Relaxed structures: Nb4V2C3

Films of Nb4V2C3 with (110) faces were cut to different thicknesses. Each has the bulk's composition, and bare surfaces. Indices refer to the conventional cell of the ordered crystal (C2/m). On the hexagonal axes of the simpler crystal in which V and Nb aren't told apart, (110) is of the type {21-30}. The in-plane lattice was held at the bulk's, and all atoms relaxed.

The (110) surface of Nb4V2C3 (C2/m), 6.0 Å film, relaxed in PBE:
18
Lattice="4.8741 0.0033 0 -0.1399 8.0974 0 0 0 18.6767" pbc="T T F"
Nb 1.158 7.049 6.714
C -0.083 5.48 6.859
V 3.561 4.066 7.507
Nb 1.266 2.058 7.565
C 0.113 0.289 7.739
Nb 3.572 6.659 8.212
V 1.065 4.977 8.553
C -0.023 3.225 8.763
Nb 3.63 1.444 8.997
Nb 1.105 7.814 9.68
C 4.758 6.034 9.914
V 3.67 4.282 10.124
Nb 1.163 2.6 10.465
C 4.762 0.873 10.938
Nb 3.469 7.201 11.112
V 1.174 5.193 11.17
C -0.056 3.775 11.817
Nb 3.577 2.21 11.963

The (110) surface of Nb4V2C3 (C2/m), 9.0 Å film, relaxed in PBE:
27
Lattice="4.8741 0.0033 0 -0.1399 8.0974 0 0 0 21.6845" pbc="T T F"
Nb 1.165 7.052 6.683
C -0.039 5.444 6.906
V 3.586 4.025 7.525
Nb 1.261 2.107 7.573
C 0.126 0.301 7.713
Nb 3.572 6.663 8.168
V 1.128 4.956 8.541
C 0.001 3.248 8.821
Nb 3.687 1.435 9.027
Nb 1.146 7.788 9.555
C -0.059 6.021 9.876
V 3.712 4.334 10.118
Nb 1.213 2.66 10.492
C 0.001 0.869 10.842
Nb 3.522 7.178 11.193
V 1.023 5.504 11.567
C 4.794 3.817 11.808
Nb 3.59 2.05 12.13
Nb 1.188 0.305 12.658
C 4.735 6.59 12.864
V 3.607 4.882 13.144
Nb 1.164 3.175 13.516
C 4.75 1.44 13.971
Nb 3.474 7.731 14.111
V 1.149 5.813 14.159
C 4.775 4.394 14.779
Nb 3.57 2.786 15.002

The (110) surface of Nb4V2C3 (C2/m), 12.0 Å film, relaxed in PBE:
36
Lattice="4.8741 0.0033 0 -0.1399 8.0974 0 0 0 24.6922" pbc="T T F"
Nb 1.182 7.045 6.678
C -0.022 5.44 6.902
V 3.585 4.041 7.549
Nb 1.279 2.112 7.58
C 0.139 0.311 7.693
Nb 3.593 6.667 8.166
V 1.147 4.964 8.542
C 0.011 3.259 8.827
Nb 3.708 1.441 9.026
Nb 1.17 7.795 9.526
C -0.024 6.025 9.888
V 3.727 4.35 10.141
Nb 1.234 2.68 10.497
C 0.023 0.877 10.831
Nb 3.541 7.179 11.18
V 1.091 5.507 11.548
C -0.058 3.839 11.834
Nb 3.635 2.046 12.135
Nb 1.24 0.273 12.557
C -0.08 6.574 12.858
V 3.644 4.91 13.144
Nb 1.195 3.238 13.512
C -0.021 1.439 13.861
Nb 3.502 7.737 14.195
V 1.009 6.067 14.551
C 4.759 4.392 14.805
Nb 3.566 2.623 15.166
Nb 1.168 0.878 15.666
C 4.725 7.158 15.866
V 3.589 5.453 16.15
Nb 1.143 3.75 16.526
C 4.737 2.008 16.999
Nb 3.597 0.208 17.113
V 1.151 6.377 17.144
C 4.758 4.977 17.79
Nb 3.554 3.372 18.014
